Relaxed structures: Zn2STe

In Zn2STe, every Zn atom was replaced by Cd or Hg. Each began in the structure of Zn2STe, and the atoms and the lattice relaxed within its symmetry.

Zn2STe (R3m), relaxed in r2SCAN (VASP):
{"group": "R3m", "cell": {"a": 4.073, "c": 39.957}, "sites": [["S", "3a", 0, 0, 0.0586], ["S", "3a", 0, 0, 0.6504], ["Te", "3a", 0, 0, 0.4744], ["Te", "3a", 0, 0, 0.8991], ["Zn", "3a", 0, 0, 0.0002], ["Zn", "3a", 0, 0, 0.4083], ["Zn", "3a", 0, 0, 0.5922], ["Zn", "3a", 0, 0, 0.8336]]}

Zn2STe (R3m), relaxed in PBEsol (VASP):
{"group": "R3m", "cell": {"a": 4.045, "c": 39.722}, "sites": [["S", "3a", 0, 0, 0.3495], ["S", "3a", 0, 0, 0.9414], ["Te", "3a", 0, 0, 0.1009], ["Te", "3a", 0, 0, 0.5257], ["Zn", "3a", 0, 0, 0.1663], ["Zn", "3a", 0, 0, 0.4077], ["Zn", "3a", 0, 0, 0.5917], ["Zn", "3a", 0, 0, 0]]}

Zn2STe (R3m), relaxed in optPBE-vdW (VASP):
{"group": "R3m", "cell": {"a": 4.135, "c": 40.599}, "sites": [["S", "3a", 0, 0, 0.3497], ["S", "3a", 0, 0, 0.9414], ["Te", "3a", 0, 0, 0.1009], ["Te", "3a", 0, 0, 0.5256], ["Zn", "3a", 0, 0, 0.1664], ["Zn", "3a", 0, 0, 0.4079], ["Zn", "3a", 0, 0, 0.5915], ["Zn", "3a", 0, 0, 0.9998]]}

Cd2STe (R3m), relaxed in r2SCAN (VASP):
{"group": "R3m", "cell": {"a": 4.396, "c": 43.171}, "sites": [["Cd", "3a", 0, 0, 0.4084], ["Cd", "3a", 0, 0, 0.5919], ["Cd", "3a", 0, 0, 0.8337], ["Cd", "3a", 0, 0, 0.9998], ["S", "3a", 0, 0, 0.059], ["S", "3a", 0, 0, 0.6508], ["Te", "3a", 0, 0, 0.4741], ["Te", "3a", 0, 0, 0.8989]]}

Cd2STe (R3m), relaxed in optPBE-vdW (VASP):
{"group": "R3m", "cell": {"a": 4.447, "c": 43.783}, "sites": [["Cd", "3a", 0, 0, 0], ["Cd", "3a", 0, 0, 0.1663], ["Cd", "3a", 0, 0, 0.4081], ["Cd", "3a", 0, 0, 0.5915], ["S", "3a", 0, 0, 0.3493], ["S", "3a", 0, 0, 0.941], ["Te", "3a", 0, 0, 0.1012], ["Te", "3a", 0, 0, 0.5259]]}

Hg2STe (R3m), relaxed in r2SCAN (VASP):
{"group": "R3m", "cell": {"a": 4.424, "c": 43.502}, "sites": [["Hg", "3a", 0, 0, 0.4091], ["Hg", "3a", 0, 0, 0.5915], ["Hg", "3a", 0, 0, 0.834], ["Hg", "3a", 0, 0, 0.9999], ["S", "3a", 0, 0, 0.0592], ["S", "3a", 0, 0, 0.6502], ["Te", "3a", 0, 0, 0.4744], ["Te", "3a", 0, 0, 0.8985]]}

Hg2STe (R3m), relaxed in PBEsol (VASP):
{"group": "R3m", "cell": {"a": 4.381, "c": 43.169}, "sites": [["Hg", "3a", 0, 0, 0.0001], ["Hg", "3a", 0, 0, 0.166], ["Hg", "3a", 0, 0, 0.4084], ["Hg", "3a", 0, 0, 0.591], ["S", "3a", 0, 0, 0.3498], ["S", "3a", 0, 0, 0.9408], ["Te", "3a", 0, 0, 0.1015], ["Te", "3a", 0, 0, 0.5257]]}

Hg2STe (R3m), relaxed in optPBE-vdW (VASP):
{"group": "R3m", "cell": {"a": 4.493, "c": 44.31}, "sites": [["Hg", "3a", 0, 0, 0.166], ["Hg", "3a", 0, 0, 0.4083], ["Hg", "3a", 0, 0, 0.591], ["Hg", "3a", 0, 0, 0.9999], ["S", "3a", 0, 0, 0.3497], ["S", "3a", 0, 0, 0.9408], ["Te", "3a", 0, 0, 0.1015], ["Te", "3a", 0, 0, 0.5258]]}
